Relaxed structures: Ba5Se2S2Te

In Ba5Se2S2Te, every Ba atom was replaced by Sr or Pb. Each began in the structure of Ba5Se2S2Te, and the atoms and the lattice relaxed within its symmetry.

Ba5Se2S2Te (Immm), relaxed in GAM (VASP):
{"group": "Immm", "cell": {"a": 4.751, "b": 6.775, "c": 23.812}, "sites": [["Ba", "2a", 0, 0, 0], ["Ba", "4i", 0, 0, 0.194], ["Ba", "4i", 0, 0, 0.3927], ["S", "4j", 0, 0.5, 0.3996], ["Se", "4j", 0, 0.5, 0.2036], ["Te", "2d", 0, 0.5, 0]]}

Sr5Se2S2Te (Immm), relaxed in PBEsol (VASP):
{"group": "Immm", "cell": {"a": 4.376, "b": 6.231, "c": 21.914}, "sites": [["S", "4j", 0, 0.5, 0.4002], ["Se", "4j", 0, 0.5, 0.2044], ["Sr", "2a", 0, 0, 0], ["Sr", "4i", 0, 0, 0.1941], ["Sr", "4i", 0, 0, 0.3923], ["Te", "2d", 0, 0.5, 0]]}

Sr5Se2S2Te (Immm), relaxed in r2SCAN (VASP):
{"group": "Immm", "cell": {"a": 4.43, "b": 6.309, "c": 22.189}, "sites": [["S", "4j", 0, 0.5, 0.3999], ["Se", "4j", 0, 0.5, 0.204], ["Sr", "2a", 0, 0, 0], ["Sr", "4i", 0, 0, 0.1944], ["Sr", "4i", 0, 0, 0.3924], ["Te", "2d", 0, 0.5, 0]]}

Sr5Se2S2Te (Immm), relaxed in GAM (VASP):
{"group": "Immm", "cell": {"a": 4.486, "b": 6.396, "c": 22.484}, "sites": [["S", "4j", 0, 0.5, 0.3996], ["Se", "4j", 0, 0.5, 0.2037], ["Sr", "2a", 0, 0, 0], ["Sr", "4i", 0, 0, 0.1936], ["Sr", "4i", 0, 0, 0.3922], ["Te", "2d", 0, 0.5, 0]]}

Pb5Se2S2Te (Immm), relaxed in PBEsol (VASP):
{"group": "Immm", "cell": {"a": 4.304, "b": 6.117, "c": 21.521}, "sites": [["Pb", "2a", 0, 0, 0], ["Pb", "4i", 0, 0, 0.1925], ["Pb", "4i", 0, 0, 0.3919], ["S", "4j", 0, 0.5, 0.4017], ["Se", "4j", 0, 0.5, 0.2056], ["Te", "2d", 0, 0.5, 0]]}

Pb5Se2S2Te (Immm), relaxed in r2SCAN (VASP):
{"group": "Immm", "cell": {"a": 4.359, "b": 6.196, "c": 21.801}, "sites": [["Pb", "2a", 0, 0, 0], ["Pb", "4i", 0, 0, 0.1928], ["Pb", "4i", 0, 0, 0.392], ["S", "4j", 0, 0.5, 0.4011], ["Se", "4j", 0, 0.5, 0.2051], ["Te", "2d", 0, 0.5, 0]]}

Pb5Se2S2Te (Immm), relaxed in GAM (VASP):
{"group": "Immm", "cell": {"a": 4.485, "b": 6.388, "c": 22.512}, "sites": [["Pb", "2a", 0, 0, 0], ["Pb", "4i", 0, 0, 0.1923], ["Pb", "4i", 0, 0, 0.3921], ["S", "4j", 0, 0.5, 0.4], ["Se", "4j", 0, 0.5, 0.2037], ["Te", "2d", 0, 0.5, 0]]}

Pb5Se2S2Te (Immm), held on the lattice of Ba5Se2S2Te, relaxed in HSE06 (VASP):
{"group": "Immm", "cell": {"a": 4.673, "b": 6.659, "c": 23.412}, "sites": [["Pb", "2a", 0, 0, 0], ["Pb", "4i", 0, 0, 0.183], ["Pb", "4i", 0, 0, 0.3905], ["S", "4j", 0, 0.5, 0.3967], ["Se", "4j", 0, 0.5, 0.1935], ["Te", "2d", 0, 0.5, 0]]}

Pb5Se2S2Te (Immm), held on the lattice of Ba5Se2S2Te, relaxed in PBEsol (VASP):
{"group": "Immm", "cell": {"a": 4.617, "b": 6.575, "c": 23.119}, "sites": [["Pb", "2a", 0, 0, 0], ["Pb", "4i", 0, 0, 0.1879], ["Pb", "4i", 0, 0, 0.3905], ["S", "4j", 0, 0.5, 0.3969], ["Se", "4j", 0, 0.5, 0.1982], ["Te", "2d", 0, 0.5, 0]]}

Pb5Se2S2Te (Immm), held on the lattice of Ba5Se2S2Te, relaxed in r2SCAN (VASP):
{"group": "Immm", "cell": {"a": 4.687, "b": 6.674, "c": 23.469}, "sites": [["Pb", "2a", 0, 0, 0], ["Pb", "4i", 0, 0, 0.1843], ["Pb", "4i", 0, 0, 0.3899], ["S", "4j", 0, 0.5, 0.3962], ["Se", "4j", 0, 0.5, 0.195], ["Te", "2d", 0, 0.5, 0]]}

Pb5Se2S2Te (Immm), held on the lattice of Ba5Se2S2Te, relaxed in GAM (VASP):
{"group": "Immm", "cell": {"a": 4.751, "b": 6.775, "c": 23.812}, "sites": [["Pb", "2a", 0, 0, 0], ["Pb", "4i", 0, 0, 0.1858], ["Pb", "4i", 0, 0, 0.3894], ["S", "4j", 0, 0.5, 0.3954], ["Se", "4j", 0, 0.5, 0.1965], ["Te", "2d", 0, 0.5, 0]]}
